Relaxed structures: Ti2HfCN2

In Ti2HfCN2, every Ti atom was replaced by Si, V, Cr or Zr. Each began in the structure of Ti2HfCN2, and the atoms and the lattice relaxed within its symmetry.

Zr2HfCN2 (P3m1), relaxed in PBE (VASP):
{"group": "P3m1", "cell": {"a": 3.269, "c": 15.968}, "sites": [["C", "1a", 0, 0, 0.0843], ["C", "1a", 0, 0, 0.5799], ["Hf", "1a", 0, 0, 0.3338], ["Hf", "1b", "1/3", "2/3", 0.501], ["N", "1b", "1/3", "2/3", 0.2572], ["N", "1b", "1/3", "2/3", 0.7517], ["N", "1c", "2/3", "1/3", 0.4135], ["N", "1c", "2/3", "1/3", 0.9136], ["Zr", "1a", 0, 0, 0.8324], ["Zr", "1b", "1/3", "2/3", 0.0015], ["Zr", "1c", "2/3", "1/3", 0.1666], ["Zr", "1c", "2/3", "1/3", 0.6644]]}

Zr2HfCN2 (P3m1), held on the lattice of Ti2HfCN2, relaxed in PBE (VASP):
{"group": "P3m1", "cell": {"a": 3.109, "c": 15.129}, "sites": [["C", "1a", 0, 0, 0.0843], ["C", "1a", 0, 0, 0.5804], ["Hf", "1a", 0, 0, 0.334], ["Hf", "1b", "1/3", "2/3", 0.4995], ["N", "1b", "1/3", "2/3", 0.2556], ["N", "1b", "1/3", "2/3", 0.751], ["N", "1c", "2/3", "1/3", 0.4144], ["N", "1c", "2/3", "1/3", 0.9145], ["Zr", "1a", 0, 0, 0.8326], ["Zr", "1b", "1/3", "2/3", 0.0006], ["Zr", "1c", "2/3", "1/3", 0.1679], ["Zr", "1c", "2/3", "1/3", 0.6652]]}
